Relaxed structures: NbWS2Se2

In NbWS2Se2, every Nb atom was replaced by Ti, V or Ta. Each began in the structure of NbWS2Se2, and the atoms and the lattice relaxed within its symmetry.

NbWS2Se2 (P-3m1), relaxed in rVV10 (our DFT code):
{"group": "P-3m1", "cell": {"a": 3.359, "c": 25.384}, "sites": [["Nb", "2d", "1/3", "2/3", 0.8676], ["S", "2d", "1/3", "2/3", 0.1936], ["S", "2d", "1/3", "2/3", 0.5592], ["Se", "2d", "1/3", "2/3", 0.0628], ["Se", "2d", "1/3", "2/3", 0.6862], ["W", "2d", "1/3", "2/3", 0.3811]]}

NbWS2Se2 (P-3m1), relaxed in LDA (VASP):
{"group": "P-3m1", "cell": {"a": 3.266, "c": 24.658}, "sites": [["Nb", "2d", "1/3", "2/3", 0.8677], ["S", "2d", "1/3", "2/3", 0.1951], ["S", "2d", "1/3", "2/3", 0.5586], ["Se", "2d", "1/3", "2/3", 0.0614], ["Se", "2d", "1/3", "2/3", 0.6874], ["W", "2d", "1/3", "2/3", 0.3807]]}

NbWS2Se2 (P-3m1), relaxed in r2SCAN+D3(BJ)-ATM (our DFT code):
{"group": "P-3m1", "cell": {"a": 3.316, "c": 25.397}, "sites": [["Nb", "2d", "1/3", "2/3", 0.868], ["S", "2d", "1/3", "2/3", 0.1924], ["S", "2d", "1/3", "2/3", 0.5605], ["Se", "2d", "1/3", "2/3", 0.0638], ["Se", "2d", "1/3", "2/3", 0.6852], ["W", "2d", "1/3", "2/3", 0.3807]]}

NbWS2Se2 (P-3m1), relaxed in HSE06+D3(BJ) (our DFT code):
{"group": "P-3m1", "cell": {"a": 3.251, "c": 24.239}, "sites": [["Nb", "2d", "1/3", "2/3", 0.8686], ["S", "2d", "1/3", "2/3", 0.1949], ["S", "2d", "1/3", "2/3", 0.5578], ["Se", "2d", "1/3", "2/3", 0.0602], ["Se", "2d", "1/3", "2/3", 0.6887], ["W", "2d", "1/3", "2/3", 0.3805]]}

TiWS2Se2 (P-3m1), relaxed in r2SCAN+D3(BJ) (our DFT code):
{"group": "P-3m1", "cell": {"a": 3.308, "c": 25.108}, "sites": [["S", "2d", "1/3", "2/3", 0.1897], ["S", "2d", "1/3", "2/3", 0.5602], ["Se", "2d", "1/3", "2/3", 0.0648], ["Se", "2d", "1/3", "2/3", 0.6864], ["Ti", "2d", "1/3", "2/3", 0.8681], ["W", "2d", "1/3", "2/3", 0.3802]]}

TiWS2Se2 (P-3m1), relaxed in rVV10 (our DFT code):
{"group": "P-3m1", "cell": {"a": 3.356, "c": 25.286}, "sites": [["S", "2d", "1/3", "2/3", 0.1904], ["S", "2d", "1/3", "2/3", 0.5595], ["Se", "2d", "1/3", "2/3", 0.0645], ["Se", "2d", "1/3", "2/3", 0.6871], ["Ti", "2d", "1/3", "2/3", 0.8674], ["W", "2d", "1/3", "2/3", 0.3805]]}

TiWS2Se2 (P-3m1), relaxed in LDA (VASP):
{"group": "P-3m1", "cell": {"a": 3.253, "c": 24.536}, "sites": [["S", "2d", "1/3", "2/3", 0.1911], ["S", "2d", "1/3", "2/3", 0.5589], ["Se", "2d", "1/3", "2/3", 0.0631], ["Se", "2d", "1/3", "2/3", 0.6887], ["Ti", "2d", "1/3", "2/3", 0.868], ["W", "2d", "1/3", "2/3", 0.38]]}

TiWS2Se2 (P-3m1), relaxed in r2SCAN+D3(BJ)-ATM (our DFT code):
{"group": "P-3m1", "cell": {"a": 3.313, "c": 25.33}, "sites": [["S", "2d", "1/3", "2/3", 0.1892], ["S", "2d", "1/3", "2/3", 0.5608], ["Se", "2d", "1/3", "2/3", 0.0654], ["Se", "2d", "1/3", "2/3", 0.6859], ["Ti", "2d", "1/3", "2/3", 0.8681], ["W", "2d", "1/3", "2/3", 0.3802]]}

TiWS2Se2 (P-3m1), relaxed in HSE06+D3(BJ) (our DFT code):
{"group": "P-3m1", "cell": {"a": 3.255, "c": 24.194}, "sites": [["S", "2d", "1/3", "2/3", 0.1914], ["S", "2d", "1/3", "2/3", 0.5581], ["Se", "2d", "1/3", "2/3", 0.0624], ["Se", "2d", "1/3", "2/3", 0.6891], ["Ti", "2d", "1/3", "2/3", 0.8686], ["W", "2d", "1/3", "2/3", 0.38]]}

VWS2Se2 (P-3m1), spin-polarized, relaxed in r2SCAN+D3(BJ) (our DFT code):
{"group": "P-3m1", "cell": {"a": 3.238, "c": 25.07}, "sites": [["S", "2d", "1/3", "2/3", 0.1871], ["S", "2d", "1/3", "2/3", 0.5603], ["Se", "2d", "1/3", "2/3", 0.0651], ["Se", "2d", "1/3", "2/3", 0.6886], ["V", "2d", "1/3", "2/3", 0.8697], ["W", "2d", "1/3", "2/3", 0.3791]]}

VWS2Se2 (P-3m1), spin-polarized, relaxed in rVV10 (our DFT code):
{"group": "P-3m1", "cell": {"a": 3.287, "c": 25.193}, "sites": [["S", "2d", "1/3", "2/3", 0.1878], ["S", "2d", "1/3", "2/3", 0.5598], ["Se", "2d", "1/3", "2/3", 0.0649], ["Se", "2d", "1/3", "2/3", 0.6897], ["V", "2d", "1/3", "2/3", 0.8688], ["W", "2d", "1/3", "2/3", 0.3791]]}

VWS2Se2 (P-3m1), spin-polarized, relaxed in LDA (VASP) (doubtful):
{"group": "P-3m1", "cell": {"a": 3.183, "c": 24.364}, "sites": [["S", "2d", "1/3", "2/3", 0.1884], ["S", "2d", "1/3", "2/3", 0.5589], ["Se", "2d", "1/3", "2/3", 0.0639], ["Se", "2d", "1/3", "2/3", 0.6919], ["V", "2d", "1/3", "2/3", 0.869], ["W", "2d", "1/3", "2/3", 0.3784]]}

VWS2Se2 (P-3m1), spin-polarized, relaxed in r2SCAN+D3(BJ)-ATM (our DFT code):
{"group": "P-3m1", "cell": {"a": 3.243, "c": 25.31}, "sites": [["S", "2d", "1/3", "2/3", 0.1865], ["S", "2d", "1/3", "2/3", 0.5608], ["Se", "2d", "1/3", "2/3", 0.0657], ["Se", "2d", "1/3", "2/3", 0.6879], ["V", "2d", "1/3", "2/3", 0.8697], ["W", "2d", "1/3", "2/3", 0.3791]]}

VWS2Se2 (P-3m1), spin-polarized, relaxed in HSE06+D3(BJ) (our DFT code):
{"group": "P-3m1", "cell": {"a": 3.18, "c": 24.143}, "sites": [["S", "2d", "1/3", "2/3", 0.1886], ["S", "2d", "1/3", "2/3", 0.558], ["Se", "2d", "1/3", "2/3", 0.0625], ["Se", "2d", "1/3", "2/3", 0.6916], ["V", "2d", "1/3", "2/3", 0.8702], ["W", "2d", "1/3", "2/3", 0.3789]]}

TaWS2Se2 (P-3m1), relaxed in r2SCAN+D3(BJ) (our DFT code) (doubtful):
{"group": "P-3m1", "cell": {"a": 3.308, "c": 25.236}, "sites": [["S", "2d", "1/3", "2/3", 0.1925], ["S", "2d", "1/3", "2/3", 0.5599], ["Se", "2d", "1/3", "2/3", 0.0635], ["Se", "2d", "1/3", "2/3", 0.6854], ["Ta", "2d", "1/3", "2/3", 0.8682], ["W", "2d", "1/3", "2/3", 0.3809]]}

TaWS2Se2 (P-3m1), relaxed in rVV10 (our DFT code):
{"group": "P-3m1", "cell": {"a": 3.357, "c": 25.427}, "sites": [["S", "2d", "1/3", "2/3", 0.1932], ["S", "2d", "1/3", "2/3", 0.5592], ["Se", "2d", "1/3", "2/3", 0.0629], ["Se", "2d", "1/3", "2/3", 0.686], ["Ta", "2d", "1/3", "2/3", 0.8679], ["W", "2d", "1/3", "2/3", 0.3812]]}

TaWS2Se2 (P-3m1), relaxed in LDA (VASP):
{"group": "P-3m1", "cell": {"a": 3.264, "c": 24.694}, "sites": [["S", "2d", "1/3", "2/3", 0.1942], ["S", "2d", "1/3", "2/3", 0.5586], ["Se", "2d", "1/3", "2/3", 0.0617], ["Se", "2d", "1/3", "2/3", 0.6873], ["Ta", "2d", "1/3", "2/3", 0.8681], ["W", "2d", "1/3", "2/3", 0.3808]]}

TaWS2Se2 (P-3m1), relaxed in r2SCAN+D3(BJ)-ATM (our DFT code):
{"group": "P-3m1", "cell": {"a": 3.313, "c": 25.449}, "sites": [["S", "2d", "1/3", "2/3", 0.1919], ["S", "2d", "1/3", "2/3", 0.5605], ["Se", "2d", "1/3", "2/3", 0.064], ["Se", "2d", "1/3", "2/3", 0.6849], ["Ta", "2d", "1/3", "2/3", 0.8682], ["W", "2d", "1/3", "2/3", 0.3808]]}

TaWS2Se2 (P-3m1), relaxed in HSE06+D3(BJ) (our DFT code):
{"group": "P-3m1", "cell": {"a": 3.255, "c": 24.278}, "sites": [["S", "2d", "1/3", "2/3", 0.1948], ["S", "2d", "1/3", "2/3", 0.5577], ["Se", "2d", "1/3", "2/3", 0.0603], ["Se", "2d", "1/3", "2/3", 0.6882], ["Ta", "2d", "1/3", "2/3", 0.8687], ["W", "2d", "1/3", "2/3", 0.3807]]}

TiWS2Se2 (P-3m1), held on the lattice of NbWS2Se2, relaxed in r2SCAN+D3(BJ) (our DFT code):
{"group": "P-3m1", "cell": {"a": 3.311, "c": 25.175}, "sites": [["S", "2d", "1/3", "2/3", 0.1896], ["S", "2d", "1/3", "2/3", 0.5604], ["Se", "2d", "1/3", "2/3", 0.065], ["Se", "2d", "1/3", "2/3", 0.6862], ["Ti", "2d", "1/3", "2/3", 0.8681], ["W", "2d", "1/3", "2/3", 0.3803]]}

TiWS2Se2 (P-3m1), held on the lattice of NbWS2Se2, relaxed in rVV10 (our DFT code):
{"group": "P-3m1", "cell": {"a": 3.359, "c": 25.385}, "sites": [["S", "2d", "1/3", "2/3", 0.1902], ["S", "2d", "1/3", "2/3", 0.5597], ["Se", "2d", "1/3", "2/3", 0.0648], ["Se", "2d", "1/3", "2/3", 0.6868], ["Ti", "2d", "1/3", "2/3", 0.8673], ["W", "2d", "1/3", "2/3", 0.3806]]}

TiWS2Se2 (P-3m1), held on the lattice of NbWS2Se2, relaxed in LDA (VASP):
{"group": "P-3m1", "cell": {"a": 3.267, "c": 24.663}, "sites": [["S", "2d", "1/3", "2/3", 0.1909], ["S", "2d", "1/3", "2/3", 0.5593], ["Se", "2d", "1/3", "2/3", 0.0637], ["Se", "2d", "1/3", "2/3", 0.6882], ["Ti", "2d", "1/3", "2/3", 0.8678], ["W", "2d", "1/3", "2/3", 0.38]]}

TiWS2Se2 (P-3m1), held on the lattice of NbWS2Se2, relaxed in r2SCAN+D3(BJ)-ATM (our DFT code):
{"group": "P-3m1", "cell": {"a": 3.316, "c": 25.399}, "sites": [["S", "2d", "1/3", "2/3", 0.1891], ["S", "2d", "1/3", "2/3", 0.561], ["Se", "2d", "1/3", "2/3", 0.0656], ["Se", "2d", "1/3", "2/3", 0.6856], ["Ti", "2d", "1/3", "2/3", 0.8681], ["W", "2d", "1/3", "2/3", 0.3802]]}

TiWS2Se2 (P-3m1), held on the lattice of NbWS2Se2, relaxed in HSE06+D3(BJ) (our DFT code):
{"group": "P-3m1", "cell": {"a": 3.251, "c": 24.233}, "sites": [["S", "2d", "1/3", "2/3", 0.1913], ["S", "2d", "1/3", "2/3", 0.5581], ["Se", "2d", "1/3", "2/3", 0.0624], ["Se", "2d", "1/3", "2/3", 0.6891], ["Ti", "2d", "1/3", "2/3", 0.8686], ["W", "2d", "1/3", "2/3", 0.3801]]}
